Relaxed structures: NbSe2

In NbSe2, one Nb atom in 12 (site 1 of 3) was replaced by Sr, La or Ir. All runs used one cell of 36 atoms, in which the atoms and the lattice relaxed.

NbSe2 (P-6m2), relaxed in rev-vdW-DF2 (CP2K):
{"group": "P-6m2", "cell": {"a": 3.481, "c": 25.53}, "sites": [["Nb", "1a", 0, 0, 0], ["Nb", "1d", "1/3", "2/3", 0.5], ["Nb", "2g", 0, 0, 0.2474], ["Se", "2g", 0, 0, 0.4338], ["Se", "2h", "1/3", "2/3", 0.0661], ["Se", "2i", "2/3", "1/3", 0.1815], ["Se", "2i", "2/3", "1/3", 0.3138]]}

Sr substituting for Nb (site 1 of 3) in NbSe2 (P-6m2), 1 in 12, relaxed in rVV10 (our DFT code):
36
Lattice="-5.3498 3.0892 0.0149 0 -6.1784 -0.0298 0 0.1203 25.8862" pbc="T T T"
Sr -1.783 -3.158 0.863
Se -4.48 -1.604 1.498
Se -1.783 -0.095 1.515
Se -4.436 1.485 1.513
Se -1.783 -5.031 4.874
Se -3.55 -1.97 4.898
Se -0.015 -1.97 4.898
Nb 0.001 -6.088 6.538
Nb -1.783 -2.999 6.587
Nb -3.566 0.09 6.568
Se -1.783 -5.076 8.225
Se -3.574 -1.973 8.243
Se -5.342 1.116 8.257
Se 0 -6.098 11.266
Se -1.783 -3.009 11.28
Se -3.566 0.081 11.295
Nb -3.566 -4.046 12.95
Nb -5.349 -0.956 12.965
Nb -1.783 -0.956 12.965
Se -1.783 -3.023 14.633
Se -3.566 0.066 14.648
Se 0 0.066 14.648
Se -1.783 -5.064 17.665
Se -3.566 -1.976 17.68
Se 0 -1.976 17.68
Nb -1.783 -3.012 19.346
Nb -3.566 0.077 19.358
Nb 0 0.077 19.358
Se -3.568 -1.989 21.026
Se -5.348 1.1 21.041
Se -1.783 1.097 21.041
Se -3.487 -4.009 24.02
Se -0.079 -4.009 24.02
Se -1.783 -1.058 24.026
Nb -3.562 0.055 25.445
Nb -0.004 0.055 25.445

La substituting for Nb (site 1 of 3) in NbSe2 (P-6m2), 1 in 12, relaxed in rVV10 (our DFT code):
{"group": "P-62m", "cell": {"a": 6.199, "c": 25.428}, "sites": [["La", "1a", 0, 0, 0], ["Nb", "2c", "1/3", "2/3", 0], ["Nb", "2e", 0, 0, 0.2508], ["Nb", "3g", 0, 0.6667, 0.5], ["Nb", "4h", "1/3", "2/3", 0.2506], ["Se", "2e", 0, 0, 0.4343], ["Se", "4h", "1/3", "2/3", 0.4344], ["Se", "6i", 0, 0.3323, 0.1855], ["Se", "6i", 0, 0.3337, 0.3165], ["Se", "6i", 0, 0.6191, 0.0694]]}

La substituting for Nb (site 1 of 3) in NbSe2 (P-6m2), 1 in 12, relaxed in r2SCAN+D3(BJ) (our DFT code):
{"group": "P-62m", "cell": {"a": 6.111, "c": 25.334}, "sites": [["La", "1a", 0, 0, 0], ["Nb", "2c", "1/3", "2/3", 0], ["Nb", "2e", 0, 0, 0.2511], ["Nb", "3g", 0, 0.6667, 0.5], ["Nb", "4h", "1/3", "2/3", 0.2508], ["Se", "2e", 0, 0, 0.4353], ["Se", "4h", "1/3", "2/3", 0.4353], ["Se", "6i", 0, 0.3321, 0.1866], ["Se", "6i", 0, 0.3338, 0.3158], ["Se", "6i", 0, 0.6174, 0.0684]]}

La substituting for Nb (site 1 of 3) in NbSe2 (P-6m2), 1 in 12, relaxed in HSE06+D3(BJ) (our DFT code):
{"group": "P-62m", "cell": {"a": 5.986, "c": 24.196}, "sites": [["La", "1a", 0, 0, 0], ["Nb", "2c", "1/3", "2/3", 0], ["Nb", "2e", 0, 0, 0.2505], ["Nb", "3g", 0, 0.6667, 0.5], ["Nb", "4h", "1/3", "2/3", 0.25], ["Se", "2e", 0, 0, 0.4322], ["Se", "4h", "1/3", "2/3", 0.4322], ["Se", "6i", 0, 0.3314, 0.183], ["Se", "6i", 0, 0.334, 0.3182], ["Se", "6i", 0, 0.6189, 0.0717]]}

Ir substituting for Nb (site 1 of 3) in NbSe2 (P-6m2), 1 in 12, relaxed in rVV10 (our DFT code):
{"group": "P-62m", "cell": {"a": 6.055, "c": 25.464}, "sites": [["Ir", "1a", 0, 0, 0], ["Nb", "2c", "1/3", "2/3", 0], ["Nb", "2e", 0, 0, 0.2466], ["Nb", "3g", 0, 0.6666, 0.5], ["Nb", "4h", "1/3", "2/3", 0.2474], ["Se", "2e", 0, 0, 0.4333], ["Se", "4h", "1/3", "2/3", 0.4333], ["Se", "6i", 0, 0.3323, 0.3136], ["Se", "6i", 0, 0.3354, 0.1805], ["Se", "6i", 0, 0.6709, 0.0657]]}

Ir substituting for Nb (site 1 of 3) in NbSe2 (P-6m2), 1 in 12, relaxed in r2SCAN+D3(BJ) (our DFT code):
{"group": "P-62m", "cell": {"a": 5.965, "c": 25.249}, "sites": [["Ir", "1a", 0, 0, 0], ["Nb", "2c", "1/3", "2/3", 0], ["Nb", "2e", 0, 0, 0.2465], ["Nb", "3g", 0, 0.6666, 0.5], ["Nb", "4h", "1/3", "2/3", 0.2472], ["Se", "2e", 0, 0, 0.4339], ["Se", "4h", "1/3", "2/3", 0.4339], ["Se", "6i", 0, 0.3325, 0.3128], ["Se", "6i", 0, 0.3352, 0.181], ["Se", "6i", 0, 0.6728, 0.0649]]}

Ir substituting for Nb (site 1 of 3) in NbSe2 (P-6m2), 1 in 12, relaxed in HSE06+D3(BJ) (our DFT code):
{"group": "P-62m", "cell": {"a": 5.844, "c": 24.169}, "sites": [["Ir", "1a", 0, 0, 0], ["Nb", "2c", "1/3", "2/3", 0], ["Nb", "2e", 0, 0, 0.2462], ["Nb", "3g", 0, 0.6666, 0.5], ["Nb", "4h", "1/3", "2/3", 0.2471], ["Se", "2e", 0, 0, 0.4309], ["Se", "4h", "1/3", "2/3", 0.4309], ["Se", "6i", 0, 0.332, 0.3156], ["Se", "6i", 0, 0.3362, 0.178], ["Se", "6i", 0, 0.6715, 0.0679]]}

Ir substituting for Nb (site 1 of 3) in NbSe2 (P-6m2), 1 in 12, relaxed in rev-vdW-DF2 (CP2K):
{"group": "P-62m", "cell": {"a": 5.999, "c": 25.599}, "sites": [["Ir", "1a", 0, 0, 0], ["Nb", "2c", "1/3", "2/3", 0], ["Nb", "2e", 0, 0, 0.2454], ["Nb", "3g", 0, 0.6666, 0.5], ["Nb", "4h", "1/3", "2/3", 0.2461], ["Se", "2e", 0, 0, 0.4336], ["Se", "4h", "1/3", "2/3", 0.4336], ["Se", "6i", 0, 0.3325, 0.312], ["Se", "6i", 0, 0.3353, 0.1797], ["Se", "6i", 0, 0.6726, 0.0651]]}
